Relaxed structures: SiGe

Hydrostatic pressure was applied to SiGe. The atoms and the lattice relaxed at each pressure.

SiGe (Pmma), at 1 GPa, relaxed in r2SCAN (VASP):
{"group": "Pmma", "cell": {"a": 3.907, "b": 3.912, "c": 5.519}, "sites": [["Ge", "2e", 0.25, 0, 0.1307], ["Si", "2f", 0.25, 0.5, 0.3801]]}

SiGe (Pmma), at 1 GPa, relaxed in PBEsol (Quantum ESPRESSO):
{"group": "Pmma", "cell": {"a": 3.903, "b": 3.909, "c": 5.51}, "sites": [["Ge", "2e", 0.25, 0, 0.1309], ["Si", "2f", 0.25, 0.5, 0.3802]]}

SiGe (Pmma), at 2 GPa, relaxed in r2SCAN (VASP):
{"group": "Pmma", "cell": {"a": 3.893, "b": 3.898, "c": 5.499}, "sites": [["Ge", "2e", 0.25, 0, 0.1307], ["Si", "2f", 0.25, 0.5, 0.3801]]}

SiGe (Pmma), at 2 GPa, relaxed in PBEsol (Quantum ESPRESSO):
{"group": "Pmma", "cell": {"a": 3.889, "b": 3.895, "c": 5.489}, "sites": [["Ge", "2e", 0.25, 0, 0.1309], ["Si", "2f", 0.25, 0.5, 0.3802]]}

SiGe (Pmma), at 3 GPa, relaxed in r2SCAN (VASP):
{"group": "Pmma", "cell": {"a": 3.879, "b": 3.885, "c": 5.48}, "sites": [["Ge", "2e", 0.25, 0, 0.1307], ["Si", "2f", 0.25, 0.5, 0.3801]]}

SiGe (Pmma), at 3 GPa, relaxed in PBEsol (Quantum ESPRESSO):
{"group": "Pmma", "cell": {"a": 3.875, "b": 3.881, "c": 5.468}, "sites": [["Ge", "2e", 0.25, 0, 0.1309], ["Si", "2f", 0.25, 0.5, 0.3802]]}
